Relaxed structures: BaAg2As2

Films of BaAg2As2 with (100) faces were cut to different thicknesses. Each has the bulk's composition, and bare surfaces. The in-plane lattice was held at the bulk's, and all atoms relaxed.

BaAg2As2 (I4/mmm), relaxed in PBEsol (GPAW):
{"group": "I4/mmm", "cell": {"a": 4.487, "c": 11.251}, "sites": [["Ag", "4d", 0, 0.5, 0.25], ["As", "4e", 0, 0, 0.3827], ["Ba", "2a", 0, 0, 0]]}

The (100) surface of BaAg2As2 (I4/mmm), 4.5 Å film, relaxed in PBEsol (GPAW):
10
Lattice="11.2506 0 0 0 4.4869 0 0 0 15.2464" pbc="T T F"
Ag 2.63 0 6.645
Ag 8.621 0 6.645
As 1.284 2.243 6.595
Ba 5.625 2.243 6.565
As 9.966 2.243 6.595
Ag 2.995 2.243 8.601
Ag 8.255 2.243 8.601
Ba 0 0 8.681
As 4.341 0 8.651
As 6.91 0 8.651

The (100) surface of BaAg2As2 (I4/mmm), 6.7 Å film, relaxed in PBEsol (GPAW):
15
Lattice="11.2506 0 0 0 4.4869 0 0 0 17.4928" pbc="T T F"
As 1.243 2.243 6.31
As 10.008 2.243 6.31
Ag 2.469 0 6.709
Ag 8.781 0 6.709
Ba 5.625 2.243 6.753
Ba 0 0 8.746
As 4.157 0 8.746
As 7.094 0 8.746
Ag 2.569 2.243 8.746
Ag 8.682 2.243 8.746
Ba 5.625 2.243 10.74
Ag 2.469 0 10.783
Ag 8.781 0 10.783
As 1.243 2.243 11.183
As 10.008 2.243 11.183

The (100) surface of BaAg2As2 (I4/mmm), 9.0 Å film, relaxed in PBEsol (GPAW):
20
Lattice="11.2506 0 0 0 4.4869 0 0 0 19.7392" pbc="T T F"
As 1.243 2.243 6.436
As 10.008 2.243 6.436
Ag 2.443 0 6.704
Ag 8.808 0 6.704
Ba 5.625 2.243 6.653
As 4.232 0 8.571
As 7.019 0 8.571
Ag 2.657 2.243 8.78
Ag 8.594 2.243 8.78
Ba 0 0 8.898
Ba 5.625 2.243 10.841
Ag 2.968 0 10.96
Ag 8.282 0 10.96
As 1.393 2.243 11.168
As 9.857 2.243 11.168
Ag 3.183 2.243 13.035
Ag 8.068 2.243 13.035
Ba 0 0 13.086
As 4.383 0 13.303
As 6.868 0 13.303
